Relaxed structures: InGa7Se8

The amount of Cl in InGa7Se8 was varied, by putting it in place of one Se atom (site 8 of 8) in cells of 32 and 16 atoms. In each cell the atoms and the lattice relaxed.

Cl substituting for Se (site 8 of 8) in InGa7Se8 (Pm), 6.25% Cl, spin-polarized, relaxed in PBE+D3(BJ) (GPAW):
32
Lattice="0 -7.6197 0 6.6164 -3.8098 0.0091 0.0219 3.8098 15.9431" pbc="T T T"
Ga 6.6 -9.525 1.229
Ga 3.287 -7.62 1.231
Ga 6.602 -5.715 1.236
Ga 3.287 -3.81 1.231
Se 4.395 -9.525 2.391
Se 1.083 -7.618 2.396
Se 4.395 -5.715 2.394
Se 1.083 -3.812 2.396
Se 2.201 -5.715 5.436
Se 2.27 -1.905 5.448
Se 5.421 -7.647 5.485
Se 5.421 -3.782 5.485
Ga 4.344 -5.715 6.619
Ga 4.374 -1.905 6.718
In 1.065 -3.78 6.818
In 1.065 -0.03 6.818
Ga 5.205 -5.715 8.913
Ga 4.415 -1.905 9.208
Ga 1.084 -3.765 9.404
Ga 1.084 -0.045 9.404
Cl 2.204 -5.715 10.394
Se 5.466 -7.637 10.479
Se 5.466 -3.793 10.479
Se 2.269 -1.905 10.54
Se 1.114 -3.813 13.547
Se 1.114 0.003 13.547
Se 4.417 -5.715 13.552
Se 4.426 -1.905 13.562
Ga 6.623 -5.715 14.718
Ga 3.314 -3.811 14.721
Ga 6.628 -1.905 14.728
Ga 3.314 0.001 14.721

Cl substituting for Se (site 8 of 8) in InGa7Se8 (Pm), 12.5% Cl, relaxed in PBE+D3(BJ) (GPAW):
16
Lattice="0 -3.7963 0 -6.6227 0 -0.0085 -0.0205 0 -15.9778" pbc="T T T"
Ga -0.06 -1.898 -14.742
Ga -3.378 0 -14.75
Se -2.269 -1.898 -13.584
Se -5.578 0 -13.575
Se -4.462 -1.898 -10.494
Se -1.231 0 -10.548
Ga -2.301 -1.898 -9.36
In -5.654 0 -9.107
Ga -1.361 -1.898 -7.08
Ga -5.587 0 -6.498
Cl -4.437 -1.898 -5.463
Se -1.219 0 -5.455
Se -2.242 -1.898 -2.39
Se -5.555 0 -2.398
Ga -0.039 -1.898 -1.218
Ga -3.356 0 -1.223
